Relaxed structures: Pd12GaSb3

One point defect at a time was put into Pd12GaSb3: Ga-on-Pd antisite (site 1 of 5); Pd-on-Sb antisite (site 2 of 2). The perfect cell has 32 atoms. Its lattice was held, and the atoms relaxed.

Pd12GaSb3 (P4/mmm), relaxed in r2SCAN:
{"group": "P4/mmm", "cell": {"a": 4.0, "c": 15.851}, "sites": [["Ga", "1c", 0.5, 0.5, 0], ["Pd", "1a", 0, 0, 0], ["Pd", "1b", 0, 0, 0.5], ["Pd", "2g", 0, 0, 0.2481], ["Pd", "4i", 0, 0.5, 0.119], ["Pd", "4i", 0, 0.5, 0.3733], ["Sb", "1d", 0.5, 0.5, 0.5], ["Sb", "2h", 0.5, 0.5, 0.2414]]}

Pd12GaSb3 (P4/mmm), relaxed in PBEsol:
{"group": "P4/mmm", "cell": {"a": 3.966, "c": 15.752}, "sites": [["Ga", "1c", 0.5, 0.5, 0], ["Pd", "1a", 0, 0, 0], ["Pd", "1b", 0, 0, 0.5], ["Pd", "2g", 0, 0, 0.2482], ["Pd", "4i", 0, 0.5, 0.1194], ["Pd", "4i", 0, 0.5, 0.3733], ["Sb", "1d", 0.5, 0.5, 0.5], ["Sb", "2h", 0.5, 0.5, 0.2417]]}

A neutral Ga-on-Pd antisite (site 1 of 5) in Pd12GaSb3 (P4/mmm), 32-atom cell, relaxed in r2SCAN:
{"group": "I4/mmm", "cell": {"a": 5.657, "c": 31.703}, "sites": [["Ga", "2a", 0, 0, 0], ["Ga", "4c", 0, 0.5, 0], ["Pd", "2b", 0, 0, 0.5], ["Pd", "4e", 0, 0, 0.1221], ["Pd", "4e", 0, 0, 0.25], ["Pd", "4e", 0, 0, 0.3789], ["Pd", "16m", 0.2458, 0.2458, 0.056], ["Pd", "16m", 0.2499, 0.2499, 0.314], ["Sb", "4d", 0, 0.5, 0.25], ["Sb", "8g", 0, 0.5, 0.1221]]}

A neutral Ga-on-Pd antisite (site 1 of 5) in Pd12GaSb3 (P4/mmm), 32-atom cell, relaxed in PBEsol:
{"group": "I4/mmm", "cell": {"a": 5.608, "c": 31.504}, "sites": [["Ga", "2a", 0, 0, 0], ["Ga", "4c", 0, 0.5, 0], ["Pd", "2b", 0, 0, 0.5], ["Pd", "4e", 0, 0, 0.1224], ["Pd", "4e", 0, 0, 0.25], ["Pd", "4e", 0, 0, 0.3782], ["Pd", "16m", 0.2466, 0.2466, 0.0566], ["Pd", "16m", 0.25, 0.25, 0.1861], ["Sb", "4d", 0, 0.5, 0.25], ["Sb", "8g", 0, 0.5, 0.122]]}

A neutral Pd-on-Sb antisite (site 2 of 2) in Pd12GaSb3 (P4/mmm), 32-atom cell, relaxed in r2SCAN:
{"group": "I4mm", "cell": {"a": 5.657, "c": 31.703}, "sites": [["Ga", "2a", 0, 0, 0.0021], ["Ga", "2a", 0, 0, 0.5029], ["Pd", "2a", 0, 0, 0.1232], ["Pd", "4b", 0, 0.5, 0.1234], ["Pd", "4b", 0, 0.5, 0.2514], ["Pd", "4b", 0, 0.5, 0.3764], ["Pd", "4b", 0, 0.5, 0.5], ["Pd", "8c", 0.2488, 0.2488, 0.0596], ["Pd", "8c", 0.2493, 0.2493, 0.4406], ["Pd", "8c", 0.2495, 0.2495, 0.8137], ["Pd", "8c", 0.2499, 0.2499, 0.1862], ["Sb", "2a", 0, 0, 0.2465], ["Sb", "2a", 0, 0, 0.3786], ["Sb", "2a", 0, 0, 0.6186], ["Sb", "2a", 0, 0, 0.7461], ["Sb", "2a", 0, 0, 0.8795]]}

A neutral Pd-on-Sb antisite (site 2 of 2) in Pd12GaSb3 (P4/mmm), 32-atom cell, relaxed in PBEsol:
{"group": "I4mm", "cell": {"a": 5.608, "c": 31.504}, "sites": [["Ga", "2a", 0, 0, 0.0018], ["Ga", "2a", 0, 0, 0.503], ["Pd", "2a", 0, 0, 0.1232], ["Pd", "4b", 0, 0.5, 0.1234], ["Pd", "4b", 0, 0.5, 0.2512], ["Pd", "4b", 0, 0.5, 0.3762], ["Pd", "4b", 0, 0.5, 0.5], ["Pd", "8c", 0.2484, 0.2484, 0.0599], ["Pd", "8c", 0.2491, 0.2491, 0.4405], ["Pd", "8c", 0.2492, 0.2492, 0.8135], ["Pd", "8c", 0.2494, 0.2494, 0.1861], ["Sb", "2a", 0, 0, 0.2472], ["Sb", "2a", 0, 0, 0.3784], ["Sb", "2a", 0, 0, 0.6193], ["Sb", "2a", 0, 0, 0.746], ["Sb", "2a", 0, 0, 0.8796]]}
